Relaxed structures: Ni3Fe

A uniaxial stress strained Ni3Fe along [110]. Positive strain is tensile. The atoms and the rest of the lattice relaxed, so that the only stress is the imposed one.

Ni3Fe (I4/mmm), -0.75% uniaxial strain along [110], spin-polarized, relaxed in PBE (VASP):
{"group": "Fmmm", "cell": {"a": 4.97, "b": 5.006, "c": 7.11}, "sites": [["Fe", "4a", 0, 0, 0], ["Ni", "4b", 0, 0, 0.5], ["Ni", "8f", 0.25, 0.25, 0.25]]}

Ni3Fe (I4/mmm), +0.75% uniaxial strain along [110], spin-polarized, relaxed in PBE (VASP):
{"group": "Fmmm", "cell": {"a": 5.009, "b": 5.045, "c": 7.047}, "sites": [["Fe", "4a", 0, 0, 0], ["Ni", "4b", 0, 0, 0.5], ["Ni", "8f", 0.25, 0.25, 0.25]]}

Ni3Fe (I4/mmm), +1.5% uniaxial strain along [110], spin-polarized, relaxed in PBE (VASP):
{"group": "Fmmm", "cell": {"a": 5.011, "b": 5.083, "c": 7.015}, "sites": [["Fe", "4a", 0, 0, 0], ["Ni", "4b", 0, 0, 0.5], ["Ni", "8f", 0.25, 0.25, 0.25]]}

Ni3Fe (I4/mmm), +1.5% uniaxial strain along [110], other dimensions held, spin-polarized, relaxed in PBE (VASP):
{"group": "Fmmm", "cell": {"a": 5.008, "b": 5.083, "c": 7.079}, "sites": [["Fe", "4a", 0, 0, 0], ["Ni", "4b", 0, 0, 0.5], ["Ni", "8f", 0.25, 0.25, 0.25]]}
